Crystal record: ScMnPt (Amm2)

The starting structure is that of HfPtGa (P-62c), with Ga replaced by Mn, and Hf replaced by Sc.

VASP relaxed the atoms and the lattice in PBE, with PBE PAW potentials (Sc_sv, Mn_pv, Pt), a 520 eV cutoff, Gaussian smearing of 0.1 eV and 5×5×3 k-points along the computed cell's own vectors. The spins are collinear and spin–orbit coupling is left out, so no moment has an orbital part. An atom's moment is the part within a sphere round it, so the atoms' moments needn't add up to the cell's. In a test, such moments on V to Ni lay typically 0.2 to 0.4 μB from measured ordered moments. In a test, a search of spin orders like the one below ended with antiparallel spins for three in four known antiferromagnets, and with parallel ones for seven in eight ferromagnets.

Computing times, on virtual CPUs of a shared Intel Xeon server
Method | k-points | Work | Runs | Total CPU time
PBE (VASP) | 5×5×3 | 1 cell of 18 atoms, relaxed | 9 | 4.9 h
A total includes any relaxation, mostly from another method's geometry, and further runs for band edges, spin states, other properties or references, whose cells and meshes can differ.

The atoms moved far, or the cell changed much in shape, as it relaxed. So its bonds may not be those of the starting structure. The PBE formation energy is against the pure elements, each relaxed by the same method, and has no fitted corrections. In a test on known compounds, such values lay typically 0.05 eV per atom from measured enthalpies, and over 0.18 in one case of ten. It doesn't show whether the crystal is stable against other compounds.

Property | Method and value
Net spin moment of the 18-atom cell | PBE gives 0.00 μB
Formation energy | PBE gives −0.645 eV/atom
Volume | PBE gives 17.76 Å³ per atom

In PBE the state given has antiparallel spins that cancel, and no gap or one of under 0.1 eV. Its spins started with sizes of 4 μB on Mn. The crystal was first relaxed from a start with parallel spins, and two other patterns of signs were then tried at that geometry. The lower lay 45 meV per atom of Mn below the first state, so it was relaxed in its turn and is the one given. The first had parallel spins, with a net moment of 20.20 μB for this cell. An order that wasn't tried may lie lower. The relaxation kept the symmetry of the atoms and their starting spins. Any distortions of under 0.02 Å were then averaged out. The crystal started in the space group P-62c and ended in Amm2. That change may belong to this one state at 0 K, and need not be seen in a sample.

The crystal is orthorhombic (Amm2). Its 18-atom cell in JSON:
{"lattice_angstrom": [[6.7082, 0.0467, 0.0], [-3.3137, 5.7394, 0.0], [0.0, 0.0, 8.2692]], "species": ["Sc", "Sc", "Sc", "Sc", "Sc", "Sc", "Mn", "Mn", "Mn", "Mn", "Mn", "Mn", "Pt", "Pt", "Pt", "Pt", "Pt", "Pt"], "fractional": [[0.4118, 0.4149, 0.25], [0.5882, 0.0031, 0.75], [0.4118, 0.4149, 0.75], [0.0, 0.5798, 0.75], [0.0, 0.5798, 0.25], [0.5882, 0.0031, 0.25], [0.2446, 0.0096, 0.0], [0.2446, 0.0096, 0.5], [0.0, 0.2372, 0.5], [0.0, 0.2372, 0.0], [0.7554, 0.765, 0.0], [0.7554, 0.765, 0.5], [0.6674, 0.3333, 0.5], [0.0, 0.9911, 0.75], [0.6674, 0.3333, 0.0], [0.3326, 0.6659, 0.0], [0.3326, 0.6659, 0.5], [0.0, 0.9911, 0.25]]}

Spin moments in μB, in the same order of atoms:
PBE: 0.00 0.00 0.00 0.00 0.00 0.00 3.48 −3.48 3.52 −3.52 3.48 −3.48 −0.03 0.00 0.03 0.03 −0.03 0.00